Relaxed structures: RuAgF6

Hydrostatic pressure was applied to RuAgF6. The atoms and the lattice relaxed at each pressure.

RuAgF6 (P-31c), spin-polarized, relaxed in HSE06:
{"group": "P-31c", "cell": {"a": 5.586, "c": 10.374}, "sites": [["Ag", "2c", "1/3", "2/3", 0.25], ["F", "12i", 0.0256, 0.283, 0.1037], ["Ru", "2b", 0, 0, 0]]}

RuAgF6 (P-31c), at 5 GPa, spin-polarized, relaxed in HSE06:
{"group": "P-31c", "cell": {"a": 5.04, "c": 9.76}, "sites": [["Ag", "2c", "1/3", "2/3", 0.25], ["F", "12i", 0.0494, 0.3202, 0.6102], ["Ru", "2b", 0, 0, 0]]}

RuAgF6 (P-31c), at 5 GPa, spin-polarized, relaxed in PBEsol:
{"group": "P-31c", "cell": {"a": 4.942, "c": 9.56}, "sites": [["Ag", "2c", "1/3", "2/3", 0.25], ["F", "12i", 0.044, 0.328, 0.6142], ["Ru", "2b", 0, 0, 0]]}

RuAgF6 (P-31c), at 5 GPa, spin-polarized, relaxed in r2SCAN:
{"group": "P-31c", "cell": {"a": 4.955, "c": 9.557}, "sites": [["Ag", "2c", "1/3", "2/3", 0.25], ["F", "12i", 0.0502, 0.3291, 0.614], ["Ru", "2b", 0, 0, 0]]}

RuAgF6 (P-31c), at 10 GPa, spin-polarized, relaxed in HSE06:
{"group": "P-31c", "cell": {"a": 4.93, "c": 9.34}, "sites": [["Ag", "2c", "1/3", "2/3", 0.25], ["F", "12i", 0.0645, 0.3322, 0.6141], ["Ru", "2b", 0, 0, 0]]}

RuAgF6 (P-31c), at 10 GPa, spin-polarized, relaxed in PBEsol:
{"group": "P-31c", "cell": {"a": 4.849, "c": 9.228}, "sites": [["Ag", "2c", "1/3", "2/3", 0.25], ["F", "12i", 0.0564, 0.3387, 0.6171], ["Ru", "2b", 0, 0, 0]]}

RuAgF6 (P-31c), at 10 GPa, spin-polarized, relaxed in r2SCAN:
{"group": "P-31c", "cell": {"a": 4.871, "c": 9.219}, "sites": [["Ag", "2c", "1/3", "2/3", 0.25], ["F", "12i", 0.0612, 0.3386, 0.6168], ["Ru", "2b", 0, 0, 0]]}

RuAgF6 (P-31c), at 20 GPa, spin-polarized, relaxed in HSE06:
{"group": "P-31c", "cell": {"a": 4.808, "c": 8.862}, "sites": [["Ag", "2c", "1/3", "2/3", 0.25], ["F", "12i", 0.076, 0.3443, 0.6176], ["Ru", "2b", 0, 0, 0]]}

RuAgF6 (P-31c), at 20 GPa, spin-polarized, relaxed in PBEsol:
{"group": "P-31c", "cell": {"a": 4.753, "c": 8.771}, "sites": [["Ag", "2c", "1/3", "2/3", 0.25], ["F", "12i", 0.0678, 0.3504, 0.6199], ["Ru", "2b", 0, 0, 0]]}

RuAgF6 (P-31c), at 20 GPa, spin-polarized, relaxed in r2SCAN:
{"group": "P-31c", "cell": {"a": 4.776, "c": 8.781}, "sites": [["Ag", "2c", "1/3", "2/3", 0.25], ["F", "12i", 0.0708, 0.3494, 0.6195], ["Ru", "2b", 0, 0, 0]]}
